Monoclinic La3YPSbBi2 from first principles

This crystal was modelled from La4PSbBi2 (P2/m) by replacing 25% of the La by Y in an ordered pattern.

We optimised the atoms and lattice with plane-wave r2SCAN, keeping the symmetry. For comparison we relaxed it with PBEsol and the machine-learned potential PET-MAD-S 1.6.

Computing times, on virtual CPUs of a shared AMD EPYC server
Method | k-points | One run
r2SCAN | 6×9×6 | 4 min on 1 CPU
PBEsol | 6×9×6 | 2.4 min on 1 CPU
r2SCAN+D3(BJ) | 6×9×6 | 2.5 min on 2 CPUs
HSE06 | 5×7×5 | 82 s on 6 CPUs
PET-MAD-S 1.6 | n/a | under 1 s on 1 CPU
One run is the wall time to compute the 8-atom cell from scratch, at fixed geometry with those k-points, plus any analysis of its bands, orbitals and charges, which differs between methods.

The formation energy's elemental references include orthorhombic P. The density of states is a broadened average over interpolated bands, and can be 20% or more from the value at the Fermi level itself. The k-mesh alone can make changes of about 3% in the density of states, so its trend here is hardly resolved.

data_La3YPSbBi2
_symmetry_space_group_name_H-M 'Pm'
_symmetry_Int_Tables_number 6
_cell_length_a 7.851
_cell_length_b 4.506
_cell_length_c 7.87
_cell_angle_alpha 90
_cell_angle_beta 109.58
_cell_angle_gamma 90
loop_
_atom_site_label
_atom_site_fract_x
_atom_site_fract_y
_atom_site_fract_z
P1 0.4953 0 0.5044
Sb1 0.0085 0.5 0.5093
Y1 0.2572 0 0.7364
La1 0.7459 0 0.2598
La2 0.2649 0.5 0.2701
La3 0.7331 0.5 0.733
Bi1 0.0045 0 0.9955
Bi2 0.4906 0.5 0.9916

Formation energy (eV/atom): r2SCAN gives −1.423, PBEsol gives −1.186, PET-MAD-S 1.6 gives −1.416
Volume per atom (Å³): r2SCAN gives 32.79, PBEsol gives 31.28, PET-MAD-S 1.6 gives 32.63
Bulk modulus (GPa): PET-MAD-S 1.6 gives 50
Density of states within 0.4 eV of E_F (states/eV per atom): r2SCAN gives 0.15, PBEsol gives 0.25

It has no band gap in r2SCAN. It has none in HSE06 either.

At 0 K, r2SCAN finds no imaginary vibration at the zone centre. Its r2SCAN energy of mixing from La4PSbBi2 and Y4PSbBi2 in the P2/m structure is +6 meV/atom.